Relaxed structures: Pd2AgBi

In Pd2AgBi, every Ag atom was replaced by Li, Zn or Au. Each began in the structure of Pd2AgBi, and the atoms and the lattice relaxed within its symmetry.

Pd2AgBi (Fm-3m), relaxed in PBEsol (VASP):
{"group": "Fm-3m", "cell": {"a": 6.56}, "sites": [["Ag", "4b", 0, 0, 0.5], ["Bi", "4a", 0, 0, 0], ["Pd", "8c", 0.25, 0.25, 0.25]]}

Pd2LiBi (Fm-3m), relaxed in PBEsol (VASP):
{"group": "Fm-3m", "cell": {"a": 6.449}, "sites": [["Bi", "4a", 0, 0, 0], ["Li", "4b", 0, 0, 0.5], ["Pd", "8c", 0.25, 0.25, 0.25]]}

Pd2AuBi (Fm-3m), relaxed in PBEsol (VASP):
{"group": "Fm-3m", "cell": {"a": 6.569}, "sites": [["Au", "4b", 0, 0, 0.5], ["Bi", "4a", 0, 0, 0], ["Pd", "8c", 0.25, 0.25, 0.25]]}

Pd2ZnBi (Fm-3m), held on the lattice of Pd2AgBi, relaxed in PBEsol (VASP):
{"group": "Fm-3m", "cell": {"a": 6.56}, "sites": [["Bi", "4a", 0, 0, 0], ["Pd", "8c", 0.25, 0.25, 0.25], ["Zn", "4b", 0, 0, 0.5]]}
